Trigonal Y6OsO12 from first principles

This crystal was built from Y6RuO12 (R-3) by replacing Ru by Os.

We optimised the atoms and lattice with plane-wave r2SCAN in VASP, keeping the symmetry. For comparison we relaxed it with PBEsol (VASP) and the machine-learned potential MACE-MPA-0.

Computing times, on virtual CPUs of a shared Intel Xeon server
Method | k-points | One run
r2SCAN (VASP) | 5×5×5 | 2.5 min on 16 CPUs
PBEsol (VASP) | 5×5×5 | 2.8 min on 8 CPUs
LAK (VASP) | 5×5×5 | 11 min on 4 CPUs
HSE06 (VASP) | 3×3×3 | 27 min on 16 CPUs
MACE-MPA-0 | n/a | under 1 s on 1 CPU
One run is the wall time to compute the 19-atom cell from scratch, at fixed geometry with those k-points, plus any analysis of its bands, orbitals and charges, which differs between methods.

r2SCAN often misses the gap of magnetic compounds like this one. Optical values are for the mean permittivity over polarisations, from direct transitions, broadened by 0.1 eV or more, and lack excitons, local fields and phonons. They have a k-mesh of their own (8×8×8), which can leave them a few per cent off. In tests on transparent crystals, the index at 589 nm was typically 11% too high in PBEsol and 6% too high in r2SCAN. Where d or f shells are partly filled, semilocal DFT can put their empty levels several eV too low, or make an insulator a metal, and the spectrum is then far off. The spins were started parallel, and another order may lie lower.

The crystal is trigonal (R-3). Its primitive cell in fractional coordinates:
a, b, c = 6.436, 6.436, 6.436 Å; α, β, γ = 98.65°, 98.65°, 98.65°
O 0.5672 0.8231 0.4079
O 0.4328 0.1769 0.5921
O 0.8231 0.4079 0.5672
O 0.1769 0.5921 0.4328
O 0.4079 0.5672 0.8231
O 0.5921 0.4328 0.1769
O 0.0714 0.2965 0.9655
O 0.9286 0.7035 0.0345
O 0.2965 0.9655 0.0714
O 0.7035 0.0345 0.9286
O 0.9655 0.0714 0.2965
O 0.0345 0.9286 0.7035
Y 0.3132 0.61 0.1435
Y 0.6868 0.39 0.8565
Y 0.61 0.1435 0.3132
Y 0.39 0.8565 0.6868
Y 0.1435 0.3132 0.61
Y 0.8565 0.6868 0.39
Os 0 0 0

Formation energy (eV/atom): r2SCAN gives −3.372, PBEsol gives −3.167
Spin moment per atom (μB): r2SCAN gives 0.11, PBEsol gives 0.11
Volume per atom (Å³): r2SCAN gives 13.50, PBEsol gives 13.25, MACE-MPA-0 gives 13.88
Reflectance at 589 nm (%): r2SCAN gives 16.7, PBEsol gives 21.9

It has no band gap in r2SCAN, and the states at the Fermi level are mainly Os d and O p.

At 0 K, MACE-MPA-0 finds no imaginary vibration at the zone centre.